Relaxed structures: MgAg6Cl8

In MgAg6Cl8, every Mg atom was replaced by Zn, Cd or Hg. Each began in the structure of MgAg6Cl8, and the atoms and the lattice relaxed within its symmetry.

CdAg6Cl8 (I4/mmm), held on the lattice of MgAg6Cl8, relaxed in PBEsol (VASP):
{"group": "I4/mmm", "cell": {"a": 7.671, "c": 10.847}, "sites": [["Ag", "4c", 0, 0.5, 0], ["Ag", "8f", 0.25, 0.25, 0.25], ["Cd", "2a", 0, 0, 0], ["Cl", "4d", 0, 0.5, 0.25], ["Cl", "4e", 0, 0, 0.2419], ["Cl", "8h", 0.2419, 0.2419, 0]]}
